Computed properties of CuNiZn2Ge (P2/m)

This crystal was built from Ni2Zn2Ge (P-3m1) by making a 1 + 1 superlattice of Ni and Cu (11-20) planes (on the ordered crystal's own axes).

We optimised the atoms and lattice with plane-wave r2SCAN in our DFT code, keeping the symmetry. For comparison we relaxed it with the hybrid HSE06 (our DFT code), PBEsol (our DFT code) and the machine-learned potential MACE-MPA-0.

Computing times, on virtual CPUs of a shared AMD EPYC server
Method | k-points | One run
r2SCAN (our DFT code) | 7×6×4 | 87 s on 1 CPU
r2SCAN (GPAW) | 7×6×4 | not given
PBEsol (our DFT code) | 7×6×4 | 67 s on 1 CPU
r2SCAN (our DFT code, second run) | 7×6×4 | 55 s on 1 CPU
HSE12s (our DFT code) | 7×6×4 | 2.2 min on 4 CPUs
HSE06 (our DFT code) | 7×6×4 | 2.6 min on 6 CPUs
MACE-MPA-0 | n/a | under 1 s on 1 CPU
One run is the wall time to compute the 10-atom cell from scratch, at fixed geometry with those k-points, plus any analysis of its bands, orbitals and charges, which differs between methods.

The properties listed below are for a state with no moment on Ni. HSE06 tends to make a metal's bands too wide and its moments too large, so a GGA is often nearer to measurement. The density of states is a broadened average over interpolated bands, and can be 20% or more from the value at the Fermi level itself.

{"space_group": "P2/m (No. 10)", "abc_angstrom": [5.048, 3.99, 6.893], "angles": [90, 90.22, 90], "sites": [["Cu", "2m", 0.1471, 0, 0.3339], ["Ni", "2n", 0.1204, 0.5, 0.8318], ["Zn", "2m", 0.6342, 0, 0.327], ["Zn", "2n", 0.3826, 0.5, 0.1635], ["Ge", "1a", 0, 0, 0], ["Ge", "1f", 0, 0.5, 0.5]]}

At 0 K, PBEsol finds no imaginary vibration at the zone centre.

Property | r2SCAN | HSE06 | PBEsol | MACE-MPA-0
Formation energy (eV/atom) | −0.117 | −0.140 | −0.147 | −0.109
Volume per atom (Å³) | 13.88 | 14.19 | 13.74 | 14.54
Bulk modulus (GPa) | n/a | n/a | 127 | 103
Density of states within 0.4 eV of E_F (states/eV per atom) | 0.27 | 0.21 | 0.28 | n/a
Shear modulus (GPa) | n/a | n/a | 61 | 42
Debye temperature from elasticity (K) | n/a | n/a | 385 | 325

It has no band gap in r2SCAN. It has none in HSE12s or HSE06 either.